Relaxed structures: TiTaRu2

In TiTaRu2, every Ta atom was replaced by Nb or W. Each began in the structure of TiTaRu2, and the atoms and the lattice relaxed within its symmetry.

TiWRu2 (Pmma), held on the lattice of TiTaRu2, relaxed in PBE (Quantum ESPRESSO):
{"group": "Pmma", "cell": {"a": 4.437, "b": 3.087, "c": 8.927}, "sites": [["Ru", "2f", 0.25, 0.5, 0.1517], ["Ru", "2f", 0.25, 0.5, 0.6248], ["Ti", "2e", 0.25, 0, 0.3812], ["W", "2e", 0.25, 0, 0.8934]]}
